Computed properties of BiRhO2S (P4mm)

This crystal was modelled from BiCoO2S (P4mm; itself made from BiCoO3 by substitution) by replacing Co by Rh.

Method
The geometry is from PBE (420 eV cutoff) under symmetry constraints. Single-point runs followed with r2SCAN+rVV10. Values from the machine-learned potential MACE-MPA-0 follow a separate relaxation.

Computing times, on virtual CPUs of a shared Intel Xeon (Granite Rapids) server
Method | k-points | One run
PBE | 9×9×7 | 36 s on 1 CPU
r2SCAN+rVV10 | 9×9×7 | 24 s on 1 CPU
HSEsol | 5×5×4 | 2.2 min on 1 CPU
MACE-MPA-0 | n/a | under 1 s on 1 CPU
One run is the wall time to compute the 5-atom cell from scratch, at fixed geometry with those k-points, plus any analysis of its bands, orbitals and charges, which differs between methods.

The density of states is a broadened average over interpolated bands, and can be 20% or more from the value at the Fermi level itself. The formation energy's elemental references include the S8 molecule.

Properties
Property | Method and value
Formation energy (eV/atom) | PBE gives −0.618
Volume per atom (Å³) | PBE gives 16.47, MACE-MPA-0 gives 16.48
Bulk modulus (GPa) | MACE-MPA-0 gives 97
Density of states at E_F (states/eV per atom) | PBE gives 0.48, r2SCAN+rVV10 gives 0.35

It has no band gap in PBE.

Stability
At 0 K, MACE-MPA-0 finds no imaginary vibration in a supercell of 40 atoms.

Structure
The crystal is tetragonal, P4mm (No. 99), with a = 3.976 Å, c = 5.208 Å. Its sites are O 2c (0, 1/2, 0.713); S 1b (1/2, 1/2, 0.193); Rh 1b (1/2, 1/2, 0.630); Bi 1a (0, 0, 0.980).